Relaxed structures: NpPd3

In NpPd3, every Np atom was replaced by Zr, La or Hf. Each began in the structure of NpPd3, and the atoms and the lattice relaxed within its symmetry.

NpPd3 (P63/mmc), spin-polarized, relaxed in LDA (our DFT code):
{"group": "P6_3/mmc", "cell": {"a": 5.692, "c": 9.368}, "sites": [["Np", "2a", 0, 0, 0], ["Np", "2c", "1/3", "2/3", 0.25], ["Pd", "6g", 0, 0.5, 0], ["Pd", "6h", 0.1723, 0.3446, 0.75]]}

NpPd3 (P63/mmc), spin-polarized, relaxed in optPBE-vdW (VASP):
{"group": "P6_3/mmc", "cell": {"a": 5.875, "c": 9.673}, "sites": [["Np", "2a", 0, 0, 0], ["Np", "2c", "1/3", "2/3", 0.25], ["Pd", "6g", 0, 0.5, 0], ["Pd", "6h", 0.1729, 0.3459, 0.75]]}

ZrPd3 (P63/mmc), relaxed in PBEsol (our DFT code):
{"group": "P6_3/mmc", "cell": {"a": 5.605, "c": 9.197}, "sites": [["Pd", "6g", 0, 0.5, 0], ["Pd", "6h", 0.1699, 0.3397, 0.75], ["Zr", "2a", 0, 0, 0], ["Zr", "2c", "1/3", "2/3", 0.25]]}

ZrPd3 (P63/mmc), relaxed in LDA (our DFT code):
{"group": "P6_3/mmc", "cell": {"a": 5.557, "c": 9.122}, "sites": [["Pd", "6g", 0, 0.5, 0], ["Pd", "6h", 0.1699, 0.3399, 0.75], ["Zr", "2a", 0, 0, 0], ["Zr", "2c", "1/3", "2/3", 0.25]]}

ZrPd3 (P63/mmc), relaxed in optPBE-vdW (VASP):
{"group": "P6_3/mmc", "cell": {"a": 5.702, "c": 9.362}, "sites": [["Pd", "6g", 0, 0.5, 0], ["Pd", "6h", 0.1693, 0.3386, 0.75], ["Zr", "2a", 0, 0, 0], ["Zr", "2c", "1/3", "2/3", 0.25]]}

LaPd3 (P63/mmc), relaxed in PBEsol (our DFT code):
{"group": "P6_3/mmc", "cell": {"a": 5.872, "c": 9.633}, "sites": [["La", "2a", 0, 0, 0], ["La", "2c", "1/3", "2/3", 0.25], ["Pd", "6g", 0, 0.5, 0], ["Pd", "6h", 0.1765, 0.3531, 0.75]]}

LaPd3 (P63/mmc), relaxed in LDA (our DFT code):
{"group": "P6_3/mmc", "cell": {"a": 5.816, "c": 9.533}, "sites": [["La", "2a", 0, 0, 0], ["La", "2c", "1/3", "2/3", 0.25], ["Pd", "6g", 0, 0.5, 0], ["Pd", "6h", 0.1766, 0.3532, 0.75]]}

LaPd3 (P63/mmc), relaxed in optPBE-vdW (VASP):
{"group": "P6_3/mmc", "cell": {"a": 6.01, "c": 9.872}, "sites": [["La", "2a", 0, 0, 0], ["La", "2c", "1/3", "2/3", 0.25], ["Pd", "6g", 0, 0.5, 0], ["Pd", "6h", 0.1769, 0.3538, 0.75]]}

LaPd3 (P63/mmc), relaxed in r2SCAN (our DFT code):
{"group": "P6_3/mmc", "cell": {"a": 5.94, "c": 9.773}, "sites": [["La", "2a", 0, 0, 0], ["La", "2c", "1/3", "2/3", 0.25], ["Pd", "6g", 0, 0.5, 0], ["Pd", "6h", 0.1775, 0.355, 0.75]]}

HfPd3 (P63/mmc), relaxed in PBEsol (our DFT code):
{"group": "P6_3/mmc", "cell": {"a": 5.588, "c": 9.16}, "sites": [["Hf", "2a", 0, 0, 0], ["Hf", "2c", "1/3", "2/3", 0.25], ["Pd", "6g", 0, 0.5, 0], ["Pd", "6h", 0.1694, 0.3388, 0.75]]}

HfPd3 (P63/mmc), relaxed in LDA (our DFT code):
{"group": "P6_3/mmc", "cell": {"a": 5.538, "c": 9.079}, "sites": [["Hf", "2a", 0, 0, 0], ["Hf", "2c", "1/3", "2/3", 0.25], ["Pd", "6g", 0, 0.5, 0], ["Pd", "6h", 0.1694, 0.3388, 0.75]]}

HfPd3 (P63/mmc), relaxed in optPBE-vdW (VASP):
{"group": "P6_3/mmc", "cell": {"a": 5.676, "c": 9.311}, "sites": [["Hf", "2a", 0, 0, 0], ["Hf", "2c", "1/3", "2/3", 0.25], ["Pd", "6g", 0, 0.5, 0], ["Pd", "6h", 0.1687, 0.3374, 0.75]]}
